Relaxed structures: CuO

In CuO, every Cu atom was replaced by Fe or Co. Each began in the structure of CuO, and the atoms and the lattice relaxed within its symmetry.

FeO (P42/mmc), spin-polarized, not the ground state, relaxed in PBE (GPAW):
{"group": "P4_2/mmc", "cell": {"a": 2.807, "c": 5.258}, "sites": [["Fe", "2d", 0, 0.5, 0.5], ["O", "2f", 0.5, 0.5, 0.25]]}

CoO (P42/mmc), spin-polarized, unstable to distortion according to a learned potential, relaxed in PBE (GPAW):
{"group": "P4_2/mmc", "cell": {"a": 2.742, "c": 5.174}, "sites": [["Co", "2d", 0, 0.5, 0.5], ["O", "2f", 0.5, 0.5, 0.25]]}

FeO (P42/mmc), held on the lattice of CuO, spin-polarized, relaxed in PBE (GPAW):
{"group": "P4_2/mmc", "cell": {"a": 2.958, "c": 5.179}, "sites": [["Fe", "2d", 0, 0.5, 0.5], ["O", "2f", 0.5, 0.5, 0.25]]}
